Relaxed structures: Hf2TaC2N

Films of Hf2TaC2N with (11-20) faces were cut to different thicknesses. Each has the bulk's composition, and bare surfaces. The in-plane lattice was held at the bulk's, and all atoms relaxed.

The (11-20) surface of Hf2TaC2N (P3m1), 4.8 Å film, relaxed in r2SCAN:
18
Lattice="7.8621 0 0 0 5.58 0 0 0 16.2022" pbc="T T F"
C 6.359 0.811 6.482
C 1.359 4.666 6.463
Hf 2.684 1.002 6.576
Hf 0.015 2.807 6.565
N 4.011 2.838 6.626
Ta 5.191 4.618 6.775
N 3.878 0.087 8.101
Ta 5.329 1.805 8.101
C 1.343 1.867 8.101
C 6.57 3.646 8.101
Hf 2.591 3.77 8.101
Hf 0.017 5.559 8.101
Ta 5.191 4.618 9.427
Hf 2.684 1.002 9.627
Hf 0.015 2.807 9.637
N 4.011 2.838 9.576
C 6.359 0.811 9.72
C 1.359 4.666 9.739

The (11-20) surface of Hf2TaC2N (P3m1), 4.8 Å film, relaxed in PBEsol:
18
Lattice="7.8165 0 0 0 5.5455 0 0 0 16.2022" pbc="T T F"
C 6.348 0.822 6.486
C 1.348 4.638 6.467
Hf 2.684 0.995 6.592
N 3.986 2.823 6.613
Hf 7.808 2.78 6.574
Ta 5.157 4.583 6.759
N 3.883 0.065 8.101
Ta 5.281 1.797 8.101
C 1.328 1.856 8.101
C 6.512 3.636 8.101
Hf 2.578 3.747 8.101
Hf 0.015 5.526 8.101
Ta 5.157 4.583 9.443
Hf 2.684 0.995 9.61
N 3.986 2.823 9.589
Hf 7.808 2.78 9.628
C 6.348 0.822 9.716
C 1.348 4.638 9.736

The (11-20) surface of Hf2TaC2N (P3m1), 6.4 Å film, relaxed in r2SCAN:
24
Lattice="7.8621 0 0 0 5.58 0 0 0 17.8032" pbc="T T F"
C 6.368 0.831 6.503
C 1.365 4.659 6.48
Hf 2.652 0.909 6.599
Hf 0.004 2.827 6.572
N 4.028 2.862 6.667
Ta 5.214 4.66 6.815
C 1.333 1.859 7.983
Ta 5.308 1.851 7.954
Hf 2.588 3.733 8.008
Hf 7.856 5.565 8.023
N 3.923 0.041 8.067
C 6.534 3.684 8.064
C 6.534 0.894 9.739
N 3.923 2.831 9.736
Hf 2.588 0.943 9.795
Hf 7.856 2.775 9.78
C 1.333 4.649 9.82
Ta 5.308 4.641 9.849
Ta 5.214 1.87 10.988
N 4.028 0.072 11.136
Hf 0.004 0.037 11.231
Hf 2.652 3.699 11.205
C 1.365 1.869 11.323
C 6.368 3.621 11.3

The (11-20) surface of Hf2TaC2N (P3m1), 6.4 Å film, relaxed in PBEsol:
24
Lattice="7.8165 0 0 0 5.5455 0 0 0 17.8032" pbc="T T F"
C 6.335 0.828 6.514
C 1.358 4.633 6.484
Hf 2.649 0.921 6.615
N 4.006 2.844 6.648
Hf 7.815 2.803 6.587
Ta 5.177 4.617 6.821
Ta 5.259 1.833 7.985
C 1.318 1.853 8.004
Hf 2.58 3.717 8.028
Hf 7.814 5.53 8.03
N 3.906 0.038 8.09
C 6.5 3.658 8.082
C 6.5 0.885 9.721
N 3.906 2.811 9.713
Hf 2.58 0.944 9.776
Hf 7.814 2.757 9.773
C 1.318 4.626 9.799
Ta 5.259 4.605 9.819
Ta 5.177 1.844 10.983
Hf 7.815 0.03 11.216
N 4.006 0.071 11.156
Hf 2.649 3.693 11.188
C 1.358 1.86 11.319
C 6.335 3.6 11.289

The (11-20) surface of Hf2TaC2N (P3m1), 8.0 Å film, relaxed in r2SCAN:
30
Lattice="7.8621 0 0 0 5.58 0 0 0 19.4043" pbc="T T F"
C 6.366 0.85 6.514
C 1.364 4.648 6.477
Hf 2.676 0.914 6.58
Hf 0.007 2.822 6.561
N 4.014 2.857 6.67
Ta 5.192 4.642 6.789
Ta 5.318 1.839 7.985
C 1.339 1.858 8.006
Hf 2.578 3.728 8.049
Hf 0.013 5.565 8.024
N 3.944 0.024 8.093
C 6.514 3.699 8.055
C 6.479 0.915 9.702
Hf 2.621 0.955 9.702
N 3.962 2.812 9.702
Hf 7.822 2.772 9.702
C 1.332 4.675 9.702
Ta 5.27 4.681 9.702
N 3.944 0.024 11.311
C 6.514 3.699 11.349
Ta 5.318 1.839 11.42
C 1.339 1.858 11.398
Hf 2.578 3.728 11.355
Hf 0.013 5.565 11.38
Ta 5.192 4.642 12.615
N 4.014 2.857 12.735
Hf 2.676 0.914 12.824
Hf 0.007 2.822 12.843
C 6.366 0.85 12.89
C 1.364 4.648 12.927

The (11-20) surface of Hf2TaC2N (P3m1), 8.0 Å film, relaxed in PBEsol:
30
Lattice="7.8165 0 0 0 5.5455 0 0 0 19.4043" pbc="T T F"
C 6.335 0.844 6.524
C 1.355 4.624 6.487
Hf 2.668 0.928 6.61
Hf 7.813 2.799 6.581
N 3.99 2.837 6.665
Ta 5.164 4.6 6.803
Ta 5.277 1.819 8.015
C 1.326 1.851 8.023
Hf 0.012 5.532 8.038
N 3.923 0.022 8.103
Hf 2.568 3.715 8.063
C 6.478 3.674 8.077
C 6.452 0.908 9.702
Hf 2.612 0.953 9.702
N 3.944 2.791 9.702
Hf 7.784 2.756 9.702
C 1.318 4.645 9.702
Ta 5.227 4.643 9.702
N 3.923 0.022 11.301
Hf 2.568 3.715 11.342
C 6.478 3.674 11.328
Ta 5.277 1.819 11.389
C 1.326 1.851 11.381
Hf 0.012 5.532 11.366
Ta 5.164 4.6 12.601
N 3.99 2.837 12.74
Hf 2.668 0.928 12.794
Hf 7.813 2.799 12.824
C 6.335 0.844 12.88
C 1.355 4.624 12.917

The (11-20) surface of Hf2TaC2N (P3m1), 9.6 Å film, relaxed in r2SCAN:
36
Lattice="7.8621 0 0 0 5.58 0 0 0 21.0054" pbc="T T F"
C 6.387 0.862 6.493
Hf 7.848 2.823 6.538
C 1.375 4.651 6.471
Hf 2.705 0.909 6.572
N 4.009 2.846 6.673
Ta 5.19 4.637 6.768
Ta 5.327 1.82 7.968
C 1.34 1.857 7.981
Hf 2.575 3.727 8.016
Hf 0.016 5.568 7.991
N 3.927 0.043 8.109
C 6.529 3.685 8.06
Ta 5.282 4.665 9.635
Hf 2.607 0.943 9.722
C 6.456 0.915 9.697
N 3.97 2.815 9.739
Hf 7.813 2.786 9.701
C 1.335 4.668 9.701
N 3.97 0.025 11.267
C 1.335 1.878 11.304
Hf 2.607 3.733 11.283
C 6.456 3.705 11.308
Hf 7.813 5.576 11.304
Ta 5.282 1.875 11.37
C 6.529 0.895 12.945
N 3.927 2.833 12.896
Hf 2.575 0.937 12.989
Hf 0.016 2.778 13.014
C 1.34 4.647 13.025
Ta 5.327 4.61 13.037
Ta 5.19 1.847 14.237
N 4.009 0.056 14.332
Hf 2.705 3.699 14.433
Hf 7.848 0.033 14.468
C 1.375 1.861 14.534
C 6.387 3.652 14.512

The (11-20) surface of Hf2TaC2N (P3m1), 9.6 Å film, relaxed in PBEsol:
36
Lattice="7.8165 0 0 0 5.5455 0 0 0 21.0054" pbc="T T F"
C 6.345 0.851 6.511
C 1.363 4.625 6.488
Hf 2.686 0.916 6.599
Hf 7.801 2.803 6.561
N 3.988 2.833 6.668
Ta 5.16 4.602 6.779
C 1.327 1.849 8.007
Ta 5.282 1.811 8.006
Hf 2.568 3.711 8.044
Hf 0.011 5.534 8.02
N 3.91 0.036 8.119
C 6.49 3.665 8.08
Hf 2.6 0.94 9.719
C 6.427 0.911 9.699
N 3.956 2.786 9.729
Hf 7.776 2.768 9.705
C 1.325 4.637 9.704
Ta 5.241 4.63 9.655
N 3.956 0.014 11.277
C 1.325 1.865 11.301
Hf 2.6 3.713 11.286
C 6.427 3.684 11.307
Hf 7.776 5.54 11.3
Ta 5.241 1.857 11.35
C 6.49 0.892 12.925
N 3.91 2.809 12.886
Hf 2.568 0.938 12.961
Hf 0.011 2.761 12.986
C 1.327 4.622 12.999
Ta 5.282 4.584 12.999
Ta 5.16 1.83 14.226
N 3.988 0.061 14.338
Hf 7.801 0.03 14.444
Hf 2.686 3.689 14.407
C 1.363 1.852 14.517
C 6.345 3.624 14.494
